Relaxed structures: LaIrAl6

In LaIrAl6, every Ir atom was replaced by Co, Cu or Au. Each began in the structure of LaIrAl6, and the atoms and the lattice relaxed within its symmetry.

LaIrAl6 (P4/mmm), relaxed in SG4 (VASP):
{"group": "P4/mmm", "cell": {"a": 4.272, "c": 8.376}, "sites": [["Al", "2h", 0.5, 0.5, 0.1481], ["Al", "4i", 0, 0.5, 0.3382], ["Ir", "1b", 0, 0, 0.5], ["La", "1a", 0, 0, 0]]}

LaCoAl6 (P4/mmm), relaxed in LDA (GPAW):
{"group": "P4/mmm", "cell": {"a": 4.15, "c": 8.28}, "sites": [["Al", "2h", 0.5, 0.5, 0.1492], ["Al", "4i", 0, 0.5, 0.3446], ["Co", "1b", 0, 0, 0.5], ["La", "1a", 0, 0, 0]]}

LaCuAl6 (P4/mmm), relaxed in PBEsol (VASP):
{"group": "P4/mmm", "cell": {"a": 4.32, "c": 8.115}, "sites": [["Al", "2h", 0.5, 0.5, 0.1535], ["Al", "4i", 0, 0.5, 0.3359], ["Cu", "1b", 0, 0, 0.5], ["La", "1a", 0, 0, 0]]}

LaCuAl6 (P4/mmm), relaxed in SG4 (VASP):
{"group": "P4/mmm", "cell": {"a": 4.316, "c": 8.113}, "sites": [["Al", "2h", 0.5, 0.5, 0.1534], ["Al", "4i", 0, 0.5, 0.3359], ["Cu", "1b", 0, 0, 0.5], ["La", "1a", 0, 0, 0]]}

LaCuAl6 (P4/mmm), relaxed in LDA (GPAW):
{"group": "P4/mmm", "cell": {"a": 4.281, "c": 8.052}, "sites": [["Al", "2h", 0.5, 0.5, 0.1534], ["Al", "4i", 0, 0.5, 0.336], ["Cu", "1b", 0, 0, 0.5], ["La", "1a", 0, 0, 0]]}

LaAuAl6 (P4/mmm), relaxed in LDA (GPAW):
{"group": "P4/mmm", "cell": {"a": 4.349, "c": 8.191}, "sites": [["Al", "2h", 0.5, 0.5, 0.1509], ["Al", "4i", 0, 0.5, 0.3271], ["Au", "1b", 0, 0, 0.5], ["La", "1a", 0, 0, 0]]}
